Relaxed structures: TiVO4

Biaxial strain was applied to TiVO4 in the (001) plane. Positive strain is tensile. The atoms and the rest of the lattice relaxed, so that the only stress is the imposed one.

TiVO4 (I-4m2), -1.5% biaxial strain in the (001) plane, spin-polarized, relaxed in LDA (VASP):
{"group": "I-4m2", "cell": {"a": 3.665, "c": 9.496}, "sites": [["O", "4e", 0, 0, 0.2115], ["O", "4f", 0, 0.5, 0.5477], ["Ti", "2a", 0, 0, 0], ["V", "2d", 0, 0.5, 0.75]]}

TiVO4 (I-4m2), -0.75% biaxial strain in the (001) plane, spin-polarized, relaxed in LDA (VASP):
{"group": "I-4m2", "cell": {"a": 3.693, "c": 9.357}, "sites": [["O", "4e", 0, 0, 0.2138], ["O", "4f", 0, 0.5, 0.5455], ["Ti", "2a", 0, 0, 0], ["V", "2d", 0, 0.5, 0.75]]}

TiVO4 (I-4m2), +0.75% biaxial strain in the (001) plane, spin-polarized, relaxed in LDA (VASP):
{"group": "I-4m2", "cell": {"a": 3.749, "c": 9.116}, "sites": [["O", "4e", 0, 0, 0.2175], ["O", "4f", 0, 0.5, 0.5415], ["Ti", "2a", 0, 0, 0], ["V", "2d", 0, 0.5, 0.75]]}

TiVO4 (I-4m2), +1.5% biaxial strain in the (001) plane, spin-polarized, relaxed in LDA (VASP):
{"group": "I-4m2", "cell": {"a": 3.777, "c": 9.011}, "sites": [["O", "4e", 0, 0, 0.219], ["O", "4f", 0, 0.5, 0.5397], ["Ti", "2a", 0, 0, 0], ["V", "2d", 0, 0.5, 0.75]]}

TiVO4 (I-4m2), +1.5% biaxial strain in the (001) plane, other dimensions held, spin-polarized, relaxed in LDA (VASP):
{"group": "I-4m2", "cell": {"a": 3.777, "c": 9.229}, "sites": [["O", "4e", 0, 0, 0.2153], ["O", "4f", 0, 0.5, 0.5433], ["Ti", "2a", 0, 0, 0], ["V", "2d", 0, 0.5, 0.75]]}
